Relaxed structures: ReTe2

Films of ReTe2 with (110) faces were cut to different thicknesses. Each has the bulk's composition, and bare surfaces. The in-plane lattice was held at the bulk's, and all atoms relaxed.

ReTe2 (Pa-3), relaxed in PBEsol (VASP):
{"group": "Pa-3", "cell": {"a": 6.477}, "sites": [["Re", "4a", 0, 0, 0], ["Te", "8c", 0.1344, 0.6344, 0.8656]]}

The (110) surface of ReTe2 (Pa-3), 4.6 Å film, relaxed in PBEsol (VASP):
12
Lattice="6.4775 0 0 0 9.1606 0 0 0 17.4485" pbc="T T F"
Te 4.45 3.06 6.712
Te 0.346 1.439 6.779
Te 2.267 5.097 7.514
Te 5.729 6.463 8.115
Re 0.053 3.76 8.349
Re 0.11 8.878 8.662
Re 3.349 7.153 8.786
Re 3.292 3.111 9.1
Te 2.49 0.407 9.333
Te 5.506 1.774 9.935
Te 1.211 3.811 10.736
Te 3.585 5.431 10.67

The (110) surface of ReTe2 (Pa-3), 6.9 Å film, relaxed in PBEsol (VASP):
18
Lattice="6.4775 0 0 0 9.1606 0 0 0 19.7598" pbc="T T F"
Te 0.395 2.125 6.584
Te 3.943 3.464 7.606
Re 6.441 4.474 7.604
Te 2.213 5.814 7.633
Re 0.152 9.093 7.845
Te 5.492 6.821 8.47
Te 2.465 0.012 8.837
Te 0.812 3.492 9.82
Te 5.666 1.088 9.94
Re 3.239 2.29 9.88
Re 3.239 6.87 9.88
Te 4.012 4.568 10.923
Te 0.985 6.92 11.29
Re 6.326 4.648 11.915
Te 4.265 7.927 12.127
Re 0.037 0.106 12.155
Te 2.535 1.116 12.154
Te 6.083 2.455 13.176

The (110) surface of ReTe2 (Pa-3), 9.2 Å film, relaxed in PBEsol (VASP):
24
Lattice="6.4775 0 0 0 9.1606 0 0 0 22.0712" pbc="T T F"
Te 0.361 2.587 6.814
Te 3.635 3.457 7.278
Te 1.885 5.731 7.732
Re 0.238 0.261 7.849
Te 5.517 7.155 8.132
Re 5.838 4.534 8.408
Te 2.626 0.024 8.664
Re 3.623 2.332 9.683
Re 3.432 6.783 9.662
Te 5.983 1.149 10.103
Te 1.18 3.522 10.2
Te 4.548 4.57 10.743
Te 1.31 6.88 11.328
Te 4.418 7.928 11.871
Te 2.744 1.141 11.968
Re 0.193 4.667 12.409
Re 0.384 9.118 12.388
Te 5.864 2.266 13.407
Re 2.599 6.917 13.664
Te 2.278 4.296 13.939
Re 3.477 2.03 14.222
Te 5.124 5.72 14.339
Te 0.396 7.994 14.793
Te 3.6 8.863 15.257
